Computed properties of Zr2Nb2CoIrSi4 (C222)

Zr2Nb2CoIrSi4 was derived from ZrTaCoSi2 (I-4m2; itself made from Co2ZrSi2 by substitution) by replacing 50% of the Co by Ir in an ordered pattern, then replacing Ta by Nb.

How was it computed?
Structure relaxed by r2SCAN in a DFT program. Relaxed separately: the hybrid HSE06 and PBEsol.

Computing times, on virtual CPUs of a shared AMD EPYC server
Method | k-points | One run
r2SCAN | 7×6×7 | 1.9 min on 2 CPUs
PBEsol | 7×6×7 | 2.2 min on 1 CPU
r2SCAN (second run) | 7×6×7 | 6 min on 2 CPUs
HSE06 | 7×6×7 | 1.7 min on 12 CPUs
HSE12s | 7×6×7 | 98 s on 12 CPUs
PBEsol+DMFT (w2dynamics) | 6×8×8 | not given
One run is the wall time to compute the 10-atom cell from scratch, at fixed geometry with those k-points, plus any analysis of its bands, orbitals and charges, which differs between methods. DMFT's k-points and times are for primitive cells, which can have fewer atoms, and one run covers its bands and all the iterations of its loop.

r2SCAN tends to overstate a metal's moments. HSE06 tends to make a metal's bands too wide and its moments too large, so a GGA is often nearer to measurement. Bulk Zr2Nb2CoIrSi4 was computed with parallel spins. At its relaxed geometry under PBEsol, the lower of two antiparallel starts ends within 15 meV per magnetic atom, so the true order is left open. That test may not hold for r2SCAN, which finds much larger moments.

Where are the atoms?
data_Zr2Nb2CoIrSi4
_symmetry_space_group_name_H-M 'C222'
_symmetry_Int_Tables_number 21
_cell_length_a 5.496
_cell_length_b 10.825
_cell_length_c 5.479
_cell_angle_alpha 90
_cell_angle_beta 90
_cell_angle_gamma 90
loop_
_atom_site_label
_atom_site_fract_x
_atom_site_fract_y
_atom_site_fract_z
Si1 0.2429 0.1443 0.2428
Ir1 0 0.5 0.5
Co1 0 0 0
Zr1 0.25 0.25 0.7404
Nb1 0 0 0.5
Nb2 0 0.5 0

What does the calculation predict?
Property | r2SCAN | HSE06 | PBEsol
Formation energy (eV/atom) | −0.532 | n/a | −0.554
Spin moment per atom (μB) | 0.25 | 0.34 | 0.10
Volume per atom (Å³) | 16.30 | n/a | 15.92
Bulk modulus (GPa) | n/a | n/a | 177

It has no band gap in r2SCAN, and the states at the Fermi level are mainly Nb d and Zr d. It has none in HSE06 or HSE12s either. Dynamical mean-field theory (PBEsol+DMFT in w2dynamics; U = 7.3 eV and J = 0.88 eV on Co d; U = 3 eV and J = 0.48 eV on Nb d) describes the paramagnet at 600 K. Such results depend on U and J. The paramagnet is a Fermi liquid. It has a mass enhancement of 1.3 and no large unscreened d moment.

What is known of its stability?
At 0 K, r2SCAN finds no imaginary vibration at the zone centre.